Computed properties of Ta2Pd4Hg3 (C2/m)

Ta2Pd4Hg3 was built from Ta2Pd4Au3 (C2/m) by replacing Au by Hg.

We optimised the atoms and lattice with plane-wave PBEsol in VASP, keeping the symmetry. We then ran the hybrid HSE06 (VASP) on the result.

Computing times, on virtual CPUs of a shared Intel Xeon server
Method | k-points | One run
PBEsol (VASP) | 9×9×4 | 3.1 min on 2 CPUs
MS-B86bl (VASP) | 9×9×4 | 2.2 min on 6 CPUs
HSE06 (VASP) | 8×8×4 | 61 min on 16 CPUs
One run is the wall time to compute the 9-atom cell from scratch, at fixed geometry with those k-points, plus any analysis of its bands, orbitals and charges, which differs between methods. HSE06 (VASP) takes its exact exchange from every second k-point along each axis.

HSE06 tends to make a metal's bands too wide and its moments too large, so a GGA is often nearer to measurement. The density of states is a broadened average over interpolated bands, and can be 20% or more from the value at the Fermi level itself.

Monoclinic, C2/m (No. 12), with a = 8.891 Å, b = 3.997 Å, c = 8.855 Å, β = 106.9°
Pd 4i (0.001, 0, 0.317), 4i (0.336, 0, 0.111)
Ta 4i (0.673, 0, 0.212)
Hg 2a (0, 0, 0), 4i (0.336, 0, 0.439)

Property | Method and value
Formation energy (eV/atom) | PBEsol gives −0.103
Volume per atom (Å³) | PBEsol gives 16.73
Density of states at E_F (states/eV per atom) | PBEsol gives 0.62, HSE06 gives 0.33

It has no band gap in PBEsol, and the states at the Fermi level are mainly Ta d and Pd d. It has none in HSE06 either. r2SCAN in the program VASP has no result, as its relaxation didn't settle in 14 steps. r2SCAN in the program GPAW has no result, as its relaxation didn't settle in 14 steps.